Relaxed structures: PuSbTe

In PuSbTe, every Pu atom was replaced by Nb, Bi, U or Np. Each began in the structure of PuSbTe, and the atoms and the lattice relaxed within its symmetry.

PuSbTe (P4/nmm), spin-polarized, relaxed in LDA (our DFT code):
{"group": "P4/nmm", "origin": 2, "cell": {"a": 4.228, "c": 8.694}, "sites": [["Pu", "2c", 0.25, 0.25, 0.721], ["Sb", "2a", 0.25, 0.75, 0], ["Te", "2c", 0.25, 0.25, 0.3611]]}

PuSbTe (P4/nmm), spin-polarized, relaxed in r2SCAN (VASP):
{"group": "P4/nmm", "origin": 2, "cell": {"a": 4.336, "c": 9.255}, "sites": [["Pu", "2c", 0.25, 0.25, 0.7241], ["Sb", "2a", 0.25, 0.75, 0], ["Te", "2c", 0.25, 0.25, 0.3671]]}

NbSbTe (P4/nmm), unstable to distortion according to a learned potential, relaxed in LDA (our DFT code):
{"group": "P4/nmm", "origin": 2, "cell": {"a": 4.143, "c": 7.872}, "sites": [["Nb", "2c", 0.25, 0.25, 0.7489], ["Sb", "2a", 0.25, 0.75, 0], ["Te", "2c", 0.25, 0.25, 0.3738]]}

NbSbTe (P4/nmm), unstable to distortion according to a learned potential, relaxed in r2SCAN (VASP):
{"group": "P4/nmm", "origin": 2, "cell": {"a": 4.257, "c": 7.916}, "sites": [["Nb", "2c", 0.25, 0.25, 0.7523], ["Sb", "2a", 0.25, 0.75, 0], ["Te", "2c", 0.25, 0.25, 0.373]]}

BiSbTe (P4/nmm), unstable to distortion according to a learned potential, relaxed in LDA (our DFT code):
{"group": "P4/nmm", "origin": 2, "cell": {"a": 4.318, "c": 9.356}, "sites": [["Bi", "2c", 0.25, 0.25, 0.7183], ["Sb", "2a", 0.25, 0.75, 0], ["Te", "2c", 0.25, 0.25, 0.3786]]}

BiSbTe (P4/nmm), unstable to distortion according to a learned potential, relaxed in r2SCAN (VASP):
{"group": "P4/nmm", "origin": 2, "cell": {"a": 4.386, "c": 9.623}, "sites": [["Bi", "2c", 0.25, 0.25, 0.7176], ["Sb", "2a", 0.25, 0.75, 0], ["Te", "2c", 0.25, 0.25, 0.379]]}

USbTe (P4/nmm), spin-polarized, relaxed in LDA (our DFT code):
{"group": "P4/nmm", "origin": 2, "cell": {"a": 4.218, "c": 8.727}, "sites": [["Sb", "2a", 0.25, 0.75, 0], ["Te", "2c", 0.25, 0.25, 0.3639], ["U", "2c", 0.25, 0.25, 0.7248]]}

USbTe (P4/nmm), spin-polarized, relaxed in r2SCAN (VASP):
{"group": "P4/nmm", "origin": 2, "cell": {"a": 4.341, "c": 9.314}, "sites": [["Sb", "2a", 0.25, 0.75, 0], ["Te", "2c", 0.25, 0.25, 0.3728], ["U", "2c", 0.25, 0.25, 0.7303]]}

NpSbTe (P4/nmm), spin-polarized, relaxed in LDA (our DFT code):
{"group": "P4/nmm", "origin": 2, "cell": {"a": 4.216, "c": 8.701}, "sites": [["Np", "2c", 0.25, 0.25, 0.7229], ["Sb", "2a", 0.25, 0.75, 0], ["Te", "2c", 0.25, 0.25, 0.3628]]}

NpSbTe (P4/nmm), spin-polarized, relaxed in r2SCAN (VASP):
{"group": "P4/nmm", "origin": 2, "cell": {"a": 4.335, "c": 9.323}, "sites": [["Np", "2c", 0.25, 0.25, 0.7262], ["Sb", "2a", 0.25, 0.75, 0], ["Te", "2c", 0.25, 0.25, 0.371]]}

NbSbTe (P4/nmm), held on the lattice of PuSbTe, relaxed in PBEsol (our DFT code):
{"group": "P4/nmm", "origin": 2, "cell": {"a": 4.265, "c": 8.797}, "sites": [["Nb", "2c", 0.25, 0.25, 0.7707], ["Sb", "2a", 0.25, 0.75, 0], ["Te", "2c", 0.25, 0.25, 0.3613]]}

NbSbTe (P4/nmm), held on the lattice of PuSbTe, relaxed in LDA (our DFT code):
{"group": "P4/nmm", "origin": 2, "cell": {"a": 4.228, "c": 8.694}, "sites": [["Nb", "2c", 0.25, 0.25, 0.7679], ["Sb", "2a", 0.25, 0.75, 0], ["Te", "2c", 0.25, 0.25, 0.3642]]}

NbSbTe (P4/nmm), held on the lattice of PuSbTe, relaxed in r2SCAN (VASP):
{"group": "P4/nmm", "origin": 2, "cell": {"a": 4.336, "c": 9.254}, "sites": [["Nb", "2c", 0.25, 0.25, 0.791], ["Sb", "2a", 0.25, 0.75, 0], ["Te", "2c", 0.25, 0.25, 0.3325]]}
